Orthorhombic BaYLiTe3 from first principles

This crystal was modelled from BaYAgTe3 (Cmcm) by replacing Ag by Li.

How was it computed?
GPAW relaxed the cell in PBEsol, with GPAW's PBE PAW data sets, plane waves to 500 eV, Gaussian smearing of 0.02 eV. That geometry also served for the hybrid HSE06 (VASP). A copy was also relaxed with the machine-learned potential PET-OMAD-S.

Computing times, on virtual CPUs of a shared Intel Xeon server
Method | k-points | One run
PBEsol (GPAW) | 6×6×3 | 6 min on 2 CPUs
TASK (VASP) | 6×6×3 | not given
HSE06 (VASP) | 4×4×1 | not given
PET-OMAD-S | n/a | under 1 s on 1 CPU
One run is the wall time to compute the 12-atom cell from scratch, at fixed geometry with those k-points, plus any analysis of its bands, orbitals and charges, which differs between methods.

Spin-orbit coupling is left out of the properties listed below, though the crystal holds Te.

Where are the atoms?
Orthorhombic, Cmcm (No. 63), with a = 4.485 Å, b = 14.686 Å, c = 11.293 Å
Y 4a (0, 0, 0)
Li 4c (0, 0.5286, 1/4)
Te 4c (0, 0.0745, 3/4), 8f (0, 0.6380, 0.0546)
Ba 4c (0, 0.2489, 1/4)

What is known of its stability?
At 0 K, PBEsol finds no imaginary vibration at the zone centre.

What does the calculation predict?
Band gap (eV): PBEsol gives 0.76, HSE06 gives 1.49
Formation energy (eV/atom): PBEsol gives −1.479, PET-OMAD-S gives −1.484
Volume per atom (Å³): PBEsol gives 30.99, PET-OMAD-S gives 31.00
Bulk modulus (GPa): PBEsol gives 37, PET-OMAD-S gives 35
Harmonic-mean electron mass (m_e): PBEsol gives 0.414
Harmonic-mean hole mass (m_e): PBEsol gives 0.36

In PBEsol the gap is indirect; the valence edge is mainly Te p; the conduction edge is mainly Y d. Local-orbital BLYP in the program SIESTA disagrees on the volume per atom, giving 34.89 Å³. TASK in the program VASP disagrees on the band gap, giving 1.91 eV. The hybrid DD-r2SCANH in the program VASP has no result, as it needs a permittivity, and no sound one was reached.